Crystal record: MnHfSi (Cmcm)

MnHfSi was built from MnCoSi (Pnma) by replacing Co by Hf.

The geometry is from PBEsol (VASP, 500 eV cutoff) under symmetry constraints. Values from the machine-learned potential MACE-MPA-0 and r2SCAN (VASP) follow a separate relaxation.

Computing times, on virtual CPUs of a shared server
Method | k-points | One run
PBEsol (VASP) | 6×9×5 | 3.6 min on 8 CPUs
r2SCAN (VASP) | 6×9×5 | 9.1 min on 16 CPUs
MACE-MPA-0 | n/a | under 1 s on 1 CPU
One run is the wall time to compute the 12-atom cell from scratch, at fixed geometry with those k-points, plus any analysis of its bands, orbitals and charges, which differs between methods.

The cell's proportions changed by 53% as it relaxed. The density of states is a broadened average over interpolated bands, and can be 20% or more from the value at the Fermi level itself. The formation energy's elemental references include antiferromagnetic fcc Mn. The spins were started parallel, and another order may lie lower.

Orthorhombic, Cmcm (No. 63), with a = 3.458 Å, b = 9.681 Å, c = 5.231 Å
Si 4c (0, 0.096, 3/4)
Mn 4b (0, 1/2, 0)
Hf 4c (0, 0.192, 1/4)

At 0 K, MACE-MPA-0 finds it unstable, with imaginary vibration in a supercell of 48 atoms (down to 33i cm⁻¹).

Property | PBEsol | MACE-MPA-0 | r2SCAN
Formation energy (eV/atom) | −0.729 | −0.669 | n/a
Spin moment per atom (μB) | 0.39 | n/a | 0.71
Volume per atom (Å³) | 14.59 | 15.10 | n/a
Bulk modulus (GPa) | n/a | 144 | n/a
Density of states within 0.4 eV of E_F (states/eV per atom) | 0.68 | n/a | 0.57

It has no band gap in PBEsol.